Relaxed structures: LaTi2Rh2

Films of LaTi2Rh2 with (100) faces were cut to different thicknesses. Each has the bulk's composition, and bare surfaces. Indices refer to the conventional cell of the ordered crystal (I4/mmm). The in-plane lattice was held at the bulk's, and all atoms relaxed.

LaTi2Rh2 (I4/mmm), relaxed in r2SCAN+D3(BJ)-ATM+SOC:
{"group": "I4/mmm", "cell": {"a": 4.288, "c": 10.73}, "sites": [["La", "2a", 0, 0, 0], ["Rh", "4e", 0, 0, 0.3733], ["Ti", "4d", 0, 0.5, 0.25]]}

The (100) surface of LaTi2Rh2 (I4/mmm), 4.3 Å film, relaxed in r2SCAN:
10
Lattice="4.3021 0 0 0 10.768 0 0 0 15.1354" pbc="T T F"
Ti 0 2.566 6.513
La 2.151 5.384 6.501
Ti 0 8.202 6.513
Rh 2.151 1.306 6.876
Rh 2.151 9.462 6.876
Rh 0 4.078 8.259
Rh 0 6.69 8.259
La 0 0 8.635
Ti 2.151 2.818 8.622
Ti 2.151 7.95 8.622

The (100) surface of LaTi2Rh2 (I4/mmm), 4.3 Å film, relaxed in PBEsol:
10
Lattice="4.2718 0 0 0 10.6011 0 0 0 15.1354" pbc="T T F"
Ti 0 2.558 6.512
Ti 0 8.043 6.512
La 2.136 5.301 6.575
Rh 2.136 1.295 6.831
Rh 2.136 9.307 6.831
Rh 0 4.006 8.305
Rh 0 6.595 8.305
La 0 0 8.56
Ti 2.136 2.742 8.623
Ti 2.136 7.859 8.623

The (100) surface of LaTi2Rh2 (I4/mmm), 4.3 Å film, relaxed in r2SCAN+D3(BJ)-ATM+SOC:
10
Lattice="4.2873 0 0 0 10.7328 0 0 0 15.1354" pbc="T T F"
Ti 0 2.56 6.511
La 2.144 5.366 6.499
Ti 0 8.173 6.511
Rh 2.144 1.301 6.871
Rh 2.144 9.432 6.871
Rh 0 4.066 8.265
Rh 0 6.667 8.265
La 0 0 8.636
Ti 2.144 2.807 8.625
Ti 2.144 7.926 8.625

The (100) surface of LaTi2Rh2 (I4/mmm), 6.4 Å film, relaxed in r2SCAN:
15
Lattice="4.3021 0 0 0 10.768 0 0 0 17.2709" pbc="T T F"
Rh 2.151 1.357 6.626
Ti 0 2.67 6.555
Ti 0 8.098 6.555
Rh 2.151 9.411 6.626
La 2.151 5.384 6.658
La 0 0 8.635
Ti 2.151 2.606 8.635
Rh 0 3.982 8.635
Rh 0 6.786 8.635
Ti 2.151 8.162 8.635
Rh 2.151 1.357 10.644
La 2.151 5.384 10.613
Rh 2.151 9.411 10.644
Ti 0 2.67 10.716
Ti 0 8.098 10.716

The (100) surface of LaTi2Rh2 (I4/mmm), 6.4 Å film, relaxed in PBEsol:
15
Lattice="4.2718 0 0 0 10.6011 0 0 0 17.2709" pbc="T T F"
Rh 2.136 1.333 6.639
Ti 0 2.629 6.553
Ti 0 7.973 6.553
Rh 2.136 9.268 6.639
La 2.136 5.301 6.676
La 0 0 8.635
Ti 2.136 2.582 8.635
Rh 0 3.937 8.635
Rh 0 6.664 8.635
Ti 2.136 8.019 8.635
Rh 2.136 1.333 10.632
La 2.136 5.301 10.595
Rh 2.136 9.268 10.632
Ti 0 2.629 10.718
Ti 0 7.973 10.718

The (100) surface of LaTi2Rh2 (I4/mmm), 6.4 Å film, relaxed in r2SCAN+D3(BJ)-ATM+SOC:
15
Lattice="4.2873 0 0 0 10.7328 0 0 0 17.2709" pbc="T T F"
Rh 2.144 1.349 6.627
Ti 0 2.664 6.553
La 2.144 5.366 6.648
Ti 0 8.069 6.553
Rh 2.144 9.384 6.627
La 0 0 8.635
Ti 2.144 2.603 8.635
Rh 0 3.976 8.635
Rh 0 6.757 8.635
Ti 2.144 8.13 8.635
Rh 2.144 1.349 10.644
La 2.144 5.366 10.622
Rh 2.144 9.384 10.644
Ti 0 2.664 10.718
Ti 0 8.069 10.718

The (100) surface of LaTi2Rh2 (I4/mmm), 8.5 Å film, relaxed in r2SCAN:
20
Lattice="4.3021 0 0 0 10.768 0 0 0 19.4063" pbc="T T F"
Ti 0 2.601 6.543
Ti 0 8.167 6.543
La 2.151 5.384 6.608
Rh 2.151 1.322 6.675
Rh 2.151 9.446 6.675
Rh 0 3.988 8.485
Rh 0 6.78 8.485
Ti 2.151 2.639 8.62
Ti 2.151 8.129 8.62
La 0 0 8.715
La 2.151 5.384 10.692
Ti 0 2.745 10.786
Ti 0 8.023 10.786
Rh 2.151 1.396 10.921
Rh 2.151 9.372 10.921
Rh 0 4.062 12.732
Rh 0 6.706 12.732
La 0 0 12.798
Ti 2.151 2.783 12.863
Ti 2.151 7.985 12.863

The (100) surface of LaTi2Rh2 (I4/mmm), 8.5 Å film, relaxed in PBEsol:
20
Lattice="4.2718 0 0 0 10.6011 0 0 0 19.4063" pbc="T T F"
Ti 0 2.586 6.55
Ti 0 8.015 6.55
Rh 2.136 1.31 6.679
La 2.136 5.301 6.652
Rh 2.136 9.291 6.679
Rh 0 3.942 8.522
Rh 0 6.659 8.522
Ti 2.136 2.606 8.627
Ti 2.136 7.995 8.627
La 0 0 8.666
La 2.136 5.301 10.74
Ti 0 2.694 10.779
Ti 0 7.907 10.779
Rh 2.136 1.358 10.884
Rh 2.136 9.243 10.884
Rh 0 3.991 12.728
Rh 0 6.61 12.728
La 0 0 12.754
Ti 2.136 2.714 12.856
Ti 2.136 7.887 12.856

The (100) surface of LaTi2Rh2 (I4/mmm), 8.5 Å film, relaxed in r2SCAN+D3(BJ)-ATM+SOC:
20
Lattice="4.2873 0 0 0 10.7328 0 0 0 19.4063" pbc="T T F"
Ti 0 2.6 6.545
Ti 0 8.133 6.545
La 2.144 5.366 6.603
Rh 2.144 1.317 6.676
Rh 2.144 9.415 6.676
Rh 0 3.984 8.497
Rh 0 6.749 8.497
Ti 2.144 2.634 8.623
Ti 2.144 8.099 8.623
La 0 0 8.706
La 2.144 5.366 10.7
Ti 0 2.732 10.783
Ti 0 8.001 10.783
Rh 2.144 1.383 10.91
Rh 2.144 9.35 10.91
Rh 0 4.049 12.73
Rh 0 6.684 12.73
La 0 0 12.803
Ti 2.144 2.767 12.861
Ti 2.144 7.966 12.861
